Relaxed structures: ZrH2

In ZrH2, every Zr atom was replaced by Ti or Hf. Each began in the structure of ZrH2, and the atoms and the lattice relaxed within its symmetry.

ZrH2 (I4/mmm), relaxed in LAK (VASP):
{"group": "I4/mmm", "cell": {"a": 3.556, "c": 4.486}, "sites": [["H", "4d", 0, 0.5, 0.25], ["Zr", "2a", 0, 0, 0]]}

HfH2 (I4/mmm), relaxed in LAK (VASP):
{"group": "I4/mmm", "cell": {"a": 3.492, "c": 4.328}, "sites": [["H", "4d", 0, 0.5, 0.25], ["Hf", "2a", 0, 0, 0]]}

TiH2 (I4/mmm), held on the lattice of ZrH2, relaxed in PBEsol (Quantum ESPRESSO):
{"group": "I4/mmm", "cell": {"a": 3.522, "c": 4.312}, "sites": [["H", "4d", 0, 0.5, 0.25], ["Ti", "2a", 0, 0, 0]]}

TiH2 (I4/mmm), held on the lattice of ZrH2, relaxed in LAK (VASP):
{"group": "I4/mmm", "cell": {"a": 3.556, "c": 4.486}, "sites": [["H", "4d", 0, 0.5, 0.25], ["Ti", "2a", 0, 0, 0]]}

TiH2 (I4/mmm), held on the lattice of ZrH2, relaxed in PBE (CP2K):
{"group": "I4/mmm", "cell": {"a": 3.526, "c": 4.4}, "sites": [["H", "4d", 0, 0.5, 0.25], ["Ti", "2a", 0, 0, 0]]}
